Relaxed structures from a DFT study of interstitial H in GeSe (Pnma)

They can include metastable forms and reference structures, such as a clean host or a free molecule. Learned potentials proposed many of the starting structures, and made any amorphous part.

A periodic cell (Ge24HSe24, charge -1), relaxed in r2SCAN+rVV10:
49
Lattice="0 -3.7969 -9.0978 0 -11.3908 0 -10.9665 0 -4.5489" pbc="T T T"
Se -9.303 -12.332 -11.509
Se -9.251 -8.563 -11.511
Se -9.21 -4.719 -11.426
Ge -6.831 -12.456 -11.006
Ge -6.802 -8.599 -10.84
Ge -6.764 -4.59 -10.641
Ge -1.317 -12.38 -9.596
Ge -1.294 -8.576 -9.614
Ge -1.297 -4.777 -9.62
Se -7.111 -10.533 -9.238
Se -7.148 -6.672 -9.162
Se -3.791 -12.402 -9.046
Se -3.782 -8.604 -9.046
Se -3.779 -4.82 -9.035
Se -7.125 -2.943 -8.764
Ge -9.571 -10.478 -8.643
Ge -9.637 -6.688 -8.643
Ge -9.626 -2.869 -8.572
Ge -4.164 -10.509 -7.374
Ge -4.128 -6.724 -7.354
Ge -4.142 -2.925 -7.374
Se -9.299 -8.576 -6.958
Se -9.354 -12.318 -6.896
Se -9.486 -4.793 -6.929
Se -1.662 -2.87 -6.76
Se -1.674 -10.477 -6.75
Se -1.641 -6.688 -6.749
Ge -6.954 -4.643 -6.66
Ge -6.826 -8.454 -6.355
Ge -6.87 -12.274 -6.339
Ge -1.328 -12.361 -5.064
Ge -1.329 -8.581 -5.064
Ge -1.278 -4.765 -5.092
Se -7.14 -6.516 -4.783
Se -7.125 -2.848 -4.751
Se -7.161 -10.371 -4.651
Se -3.806 -12.395 -4.5
Se -3.804 -8.59 -4.475
Se -3.745 -4.8 -4.5
Ge -9.557 -6.665 -4.124
Ge -9.612 -10.448 -4.039
Ge -9.533 -2.826 -4.041
H -6.542 -7.492 -2.963
Ge -4.148 -10.514 -2.791
Ge -4.112 -6.679 -2.803
Ge -4.143 -2.92 -2.835
Se -1.646 -10.48 -2.188
Se -1.632 -6.687 -2.186
Se -1.666 -2.881 -2.199

A periodic cell (Ge24HSe24, charge +1), relaxed in HSE06:
49
Lattice="0 -3.7969 -9.0978 0 -11.3908 0 -10.9665 0 -4.5489" pbc="T T T"
Se -9.392 -12.29 -11.457
Se -9.372 -8.492 -11.466
Se -9.387 -4.702 -11.452
Ge -6.931 -12.251 -10.838
Ge -6.909 -8.455 -10.828
Ge -6.938 -4.68 -10.837
Ge -1.387 -12.287 -9.495
Ge -1.385 -8.565 -9.55
Ge -1.416 -4.857 -9.496
Se -7.215 -10.365 -9.155
Se -7.235 -2.774 -9.158
Se -3.866 -12.381 -9.063
Se -3.884 -8.586 -9.082
Se -7.237 -6.574 -9.15
Se -3.91 -4.791 -9.079
Ge -9.655 -10.393 -8.554
Ge -9.682 -6.593 -8.535
Ge -9.674 -2.806 -8.541
Ge -4.241 -10.49 -7.406
Ge -4.264 -6.697 -7.41
Ge -4.259 -2.905 -7.406
Se -9.333 -12.288 -6.881
Se -9.333 -8.495 -6.876
Se -9.33 -4.695 -6.867
Se -1.727 -10.466 -6.825
Se -1.76 -6.638 -6.786
Se -1.771 -2.897 -6.781
Ge -6.872 -12.259 -6.268
Ge -6.878 -8.471 -6.257
Ge -6.861 -4.674 -6.254
Ge -1.245 -12.378 -5.197
Ge -1.237 -8.542 -5.213
Ge -1.372 -4.761 -5.08
Se -7.206 -10.376 -4.59
Se -7.203 -6.581 -4.582
Se -7.189 -2.775 -4.59
Se -3.746 -12.419 -4.497
Se -3.752 -8.555 -4.513
Se -3.824 -4.795 -4.425
Ge -9.669 -6.599 -4.053
Ge -9.656 -2.798 -4.05
Ge -9.665 -10.403 -4.044
Ge -3.684 -10.487 -3.117
Ge -4.138 -6.683 -2.726
Ge -4.159 -2.928 -2.722
H -4.888 -10.497 -2.193
Se -1.559 -10.479 -2.088
Se -1.673 -6.668 -2.138
Se -1.691 -2.88 -2.144

A periodic cell (Ge24HSe24, net moment 1 μB), relaxed in HSE06:
49
Lattice="0 -3.7969 -9.0978 0 -11.3908 0 -10.9665 0 -4.5489" pbc="T T T"
Se -9.468 -12.301 -11.645
Se -9.316 -8.509 -11.474
Se -9.325 -4.688 -11.51
H -6.05 -12.29 -11.405
Ge -6.839 -8.459 -10.891
Ge -6.853 -4.713 -10.897
Ge -7.307 -12.278 -10.502
Ge -1.33 -12.374 -9.629
Ge -1.33 -8.565 -9.642
Ge -1.35 -4.777 -9.649
Se -7.191 -6.591 -9.195
Se -3.8 -12.383 -9.073
Se -7.15 -10.303 -9.081
Se -3.791 -8.595 -9.062
Se -3.817 -4.793 -9.086
Se -7.164 -2.874 -9.093
Ge -9.655 -6.629 -8.582
Ge -9.67 -10.388 -8.502
Ge -9.686 -2.831 -8.507
Ge -4.126 -10.508 -7.38
Ge -4.123 -6.695 -7.403
Ge -4.134 -2.89 -7.399
Se -9.257 -12.307 -6.873
Se -9.248 -8.486 -6.864
Se -9.292 -4.727 -6.884
Se -1.649 -10.47 -6.801
Se -1.648 -6.68 -6.785
Se -1.668 -2.894 -6.818
Ge -6.756 -8.475 -6.254
Ge -6.794 -4.699 -6.258
Ge -6.756 -12.278 -6.237
Ge -1.336 -12.375 -5.14
Ge -1.307 -8.577 -5.116
Ge -1.322 -4.769 -5.127
Se -3.809 -12.389 -4.55
Se -7.157 -10.386 -4.593
Se -7.111 -6.591 -4.56
Se -7.134 -2.803 -4.575
Se -3.769 -8.597 -4.503
Se -3.776 -4.8 -4.55
Ge -9.656 -10.479 -4.205
Ge -9.621 -6.529 -4.167
Ge -9.623 -2.819 -4.061
Ge -4.117 -2.906 -2.876
Ge -4.11 -10.509 -2.829
Ge -4.084 -6.689 -2.83
Se -1.636 -10.48 -2.236
Se -1.615 -6.678 -2.221
Se -1.651 -2.886 -2.242

A periodic cell (Ge24HSe24, charge -1), relaxed in HSE06:
49
Lattice="0 -3.7969 -9.0978 0 -11.3908 0 -10.9665 0 -4.5489" pbc="T T T"
H -6.874 -10.434 -11.671
Se -9.222 -12.276 -11.519
Se -9.254 -8.616 -11.515
Se -9.213 -4.745 -11.432
Ge -6.772 -12.005 -10.888
Ge -6.821 -8.831 -10.886
Ge -6.793 -4.715 -10.636
Ge -1.311 -12.436 -9.618
Ge -1.312 -8.593 -9.635
Ge -1.347 -4.821 -9.633
Se -3.778 -8.659 -9.053
Se -3.818 -4.853 -9.052
Se -3.775 -12.435 -9.04
Se -7.19 -10.431 -8.959
Se -7.219 -6.618 -9.041
Se -7.168 -2.82 -9.026
Ge -9.689 -10.468 -8.57
Ge -9.669 -6.637 -8.624
Ge -9.635 -2.82 -8.649
Ge -4.141 -10.555 -7.368
Ge -4.15 -6.773 -7.378
Ge -4.18 -2.954 -7.386
Se -9.515 -4.694 -6.954
Se -9.401 -12.351 -6.888
Se -9.416 -8.556 -6.921
Se -1.675 -6.722 -6.753
Se -1.67 -10.529 -6.744
Ge -7.014 -4.673 -6.693
Se -1.709 -2.92 -6.747
Ge -6.926 -8.497 -6.451
Ge -6.905 -12.321 -6.354
Ge -1.373 -12.42 -5.053
Ge -1.331 -8.624 -5.083
Ge -1.335 -4.809 -5.08
Se -7.251 -6.543 -4.932
Se -7.142 -10.393 -4.687
Se -7.149 -2.881 -4.75
Se -3.843 -12.432 -4.492
Se -3.791 -8.634 -4.499
Se -3.786 -4.855 -4.486
Ge -9.641 -6.666 -4.147
Ge -9.543 -10.445 -4.016
Ge -9.534 -2.855 -4.033
Ge -4.205 -10.54 -2.822
Ge -4.058 -6.755 -2.811
Ge -4.219 -2.958 -2.823
Se -1.714 -10.525 -2.204
Se -1.616 -6.728 -2.203
Se -1.734 -2.913 -2.207

A periodic cell (Ge24HSe24, charge +1), relaxed in DD-RSH-CAM:
49
Lattice="0 -3.7969 -9.0978 0 -11.3908 0 -10.9665 0 -4.5489" pbc="T T T"
Se -9.388 -12.288 -11.455
Se -9.371 -8.491 -11.467
Se -9.386 -4.703 -11.45
Ge -6.919 -12.25 -10.842
Ge -6.899 -8.454 -10.831
Ge -6.929 -4.681 -10.84
Ge -1.381 -12.289 -9.492
Ge -1.379 -8.565 -9.546
Ge -1.408 -4.856 -9.491
Se -7.219 -10.365 -9.156
Se -7.238 -2.774 -9.16
Se -3.871 -12.384 -9.067
Se -3.889 -8.588 -9.081
Se -7.24 -6.573 -9.15
Se -3.913 -4.793 -9.081
Ge -9.668 -10.392 -8.556
Ge -9.694 -6.592 -8.536
Ge -9.687 -2.805 -8.542
Ge -4.256 -10.494 -7.404
Ge -4.282 -6.699 -7.406
Ge -4.274 -2.907 -7.405
Se -9.33 -12.287 -6.88
Se -9.33 -8.495 -6.873
Se -9.326 -4.694 -6.865
Se -1.73 -10.468 -6.829
Se -1.764 -6.637 -6.789
Se -1.774 -2.899 -6.783
Ge -6.858 -12.258 -6.27
Ge -6.863 -8.469 -6.258
Ge -6.845 -4.672 -6.254
Ge -1.229 -12.38 -5.197
Ge -1.222 -8.543 -5.213
Ge -1.362 -4.762 -5.079
Se -7.199 -10.375 -4.586
Se -7.2 -6.579 -4.578
Se -7.186 -2.772 -4.587
Se -3.744 -12.418 -4.496
Se -3.751 -8.555 -4.516
Se -3.822 -4.797 -4.427
Ge -9.677 -6.599 -4.057
Ge -9.665 -2.796 -4.055
Ge -9.671 -10.403 -4.045
Ge -3.69 -10.484 -3.113
Ge -4.146 -6.686 -2.723
Ge -4.167 -2.928 -2.721
H -4.898 -10.498 -2.187
Se -1.556 -10.479 -2.09
Se -1.673 -6.669 -2.14
Se -1.691 -2.879 -2.145

A periodic cell (Ge24HSe24, net moment 1 μB), relaxed in DD-RSH-CAM:
49
Lattice="0 -3.7969 -9.0978 0 -11.3908 0 -10.9665 0 -4.5489" pbc="T T T"
Se -9.459 -12.294 -11.616
Se -9.315 -8.505 -11.474
Se -9.324 -4.687 -11.512
H -6.026 -12.292 -11.425
Ge -6.826 -8.46 -10.901
Ge -6.844 -4.715 -10.903
Ge -7.29 -12.278 -10.523
Ge -1.323 -12.374 -9.629
Ge -1.321 -8.568 -9.638
Ge -1.341 -4.774 -9.646
Se -7.191 -6.593 -9.193
Se -3.807 -12.383 -9.08
Se -7.175 -10.323 -9.096
Se -3.794 -8.597 -9.063
Se -3.82 -4.794 -9.093
Se -7.189 -2.855 -9.106
Ge -9.667 -6.629 -8.582
Ge -9.712 -10.386 -8.499
Ge -9.723 -2.83 -8.494
Ge -4.14 -10.51 -7.374
Ge -4.137 -6.694 -7.401
Ge -4.147 -2.891 -7.4
Se -9.261 -12.3 -6.867
Se -9.242 -8.484 -6.865
Se -9.282 -4.73 -6.878
Se -1.651 -10.473 -6.804
Se -1.649 -6.683 -6.788
Se -1.672 -2.894 -6.82
Ge -6.734 -8.473 -6.255
Ge -6.772 -4.699 -6.254
Ge -6.74 -12.279 -6.237
Ge -1.328 -12.374 -5.137
Ge -1.291 -8.577 -5.118
Ge -1.311 -4.772 -5.131
Se -7.149 -10.384 -4.588
Se -7.103 -6.593 -4.553
Se -7.129 -2.802 -4.569
Se -3.809 -12.388 -4.55
Se -3.763 -8.598 -4.502
Se -3.772 -4.804 -4.548
Ge -9.655 -10.47 -4.197
Ge -9.624 -6.529 -4.163
Ge -9.632 -2.819 -4.069
Ge -4.122 -2.907 -2.872
Ge -4.12 -10.51 -2.824
Ge -4.093 -6.691 -2.825
Se -1.638 -10.481 -2.239
Se -1.615 -6.679 -2.223
Se -1.649 -2.887 -2.238

A periodic cell (Ge24HSe24, charge -1), relaxed in DD-RSH-CAM:
49
Lattice="0 -3.7969 -9.0978 0 -11.3908 0 -10.9665 0 -4.5489" pbc="T T T"
H -6.871 -10.429 -11.641
Se -9.225 -12.276 -11.519
Se -9.256 -8.616 -11.515
Se -9.209 -4.745 -11.44
Ge -6.765 -12.008 -10.892
Ge -6.815 -8.825 -10.886
Ge -6.785 -4.715 -10.629
Ge -1.297 -12.437 -9.608
Ge -1.298 -8.592 -9.627
Ge -1.337 -4.82 -9.626
Se -3.777 -12.432 -9.052
Se -3.781 -8.661 -9.066
Se -3.825 -4.855 -9.061
Se -7.194 -10.432 -8.96
Se -7.215 -6.632 -9.037
Se -7.159 -2.806 -9.024
Ge -9.641 -2.822 -8.658
Ge -9.705 -10.467 -8.569
Ge -9.68 -6.635 -8.629
Ge -4.149 -10.556 -7.373
Ge -4.156 -6.777 -7.383
Ge -4.188 -2.953 -7.394
Se -9.517 -4.693 -6.956
Se -9.399 -12.355 -6.891
Se -9.414 -8.551 -6.922
Se -1.673 -10.528 -6.736
Se -1.675 -6.721 -6.749
Ge -7.006 -4.671 -6.702
Se -1.714 -2.923 -6.736
Ge -6.895 -12.318 -6.353
Ge -6.916 -8.497 -6.449
Ge -1.32 -8.623 -5.075
Ge -1.325 -4.812 -5.07
Ge -1.362 -12.42 -5.042
Se -7.249 -6.539 -4.931
Se -7.137 -10.393 -4.679
Se -7.145 -2.883 -4.747
Se -3.847 -12.435 -4.503
Se -3.797 -8.637 -4.509
Se -3.792 -4.852 -4.497
Ge -9.652 -6.667 -4.152
Ge -9.552 -10.443 -4.023
Ge -9.542 -2.857 -4.04
Ge -4.217 -10.543 -2.826
Ge -4.06 -6.756 -2.816
Ge -4.23 -2.958 -2.824
Se -1.717 -10.523 -2.199
Se -1.613 -6.729 -2.196
Se -1.736 -2.914 -2.201
